Ag2Au3Sn (C2)

Ag2Au3Sn was modelled from Ag5Sn (C2/m) by replacing 60% of the Ag by Au in an ordered pattern.

Method
Structure relaxed by r2SCAN in the program VASP. Relaxed separately: PBEsol (VASP), the machine-learned potential PET-OMat-S and TPSS (VASP).

Computing times, on virtual CPUs of a shared Intel Xeon server
Method | k-points | One run
r2SCAN (VASP) | 9×9×8 | 5.6 min on 2 CPUs
PBEsol (VASP) | 9×9×8 | 3.4 min on 1 CPU
TPSS (VASP) | 9×9×8 | 2.4 min on 4 CPUs
mTASK (VASP) | 9×9×8 | 28 min on 2 CPUs
HSE06 (VASP) | 8×8×6 | 31 min on 16 CPUs
PET-OMat-S | n/a | under 1 s on 1 CPU
One run is the wall time to compute the 6-atom cell from scratch, at fixed geometry with those k-points, plus any analysis of its bands, orbitals and charges, which differs between methods. HSE06 (VASP) takes its exact exchange from every second k-point along each axis.

Optical values are for the mean permittivity over polarisations, from direct transitions, broadened by 0.1 eV or more, and lack excitons, local fields and phonons. They have a k-mesh of their own (14×14×14), which can leave them a few per cent off. Free electrons have Gaussian fillings of 0.2 eV here, and an assumed damping of 0.1 eV. In tests on known metals, the reflectance of orange or red light was typically 5 points off, but up to 30 in coloured ones such as copper and gold. In tests on known crystals, the index and extinction at 193 nm were typically 0.1 off, and at times 0.6. The density of states is a broadened average over interpolated bands, and can be 20% or more from the value at the Fermi level itself.

Structure
The crystal is monoclinic (C2). Its primitive cell in extended XYZ format, in Å:
6
Lattice="2.5741 -4.4088 -0.1535 2.5741 4.4088 -0.1535 -1.5884 0 4.9513" pbc="T T T"
Au 2.574 -4.353 -0.153
Au 2.574 -1.442 -0.153
Au 1.78 2.891 2.322
Ag 2.574 1.533 -0.153
Ag 1.78 -2.983 2.322
Sn 1.78 -0.054 2.322

Stability
At 0 K, PET-OMat-S finds no imaginary vibration in a supercell of 48 atoms. Its r2SCAN energy of mixing from Ag5Sn and Au5Sn in the C2/m structure is −45 meV/atom.

Properties
Property | r2SCAN | PBEsol | PET-OMat-S | TPSS
Formation energy (eV/atom) | −0.039 | −0.077 | −0.079 | −0.087
Volume per atom (Å³) | 18.37 | 17.74 | 18.88 | 18.18
Reflectance at 589 nm (%) | 74.9 | 73.2 | n/a | 73.8
Refractive index at 589 nm | 1.59 | 1.60 | n/a | 1.56
Extinction coefficient at 193 nm | 1.58 | 1.65 | n/a | 1.64
Bulk modulus (GPa) | n/a | n/a | 102 | n/a
Density of states within 0.4 eV of E_F (states/eV per atom) | 0.28 | 0.29 | n/a | 0.29

It has no band gap in r2SCAN. It has none in HSE06 either.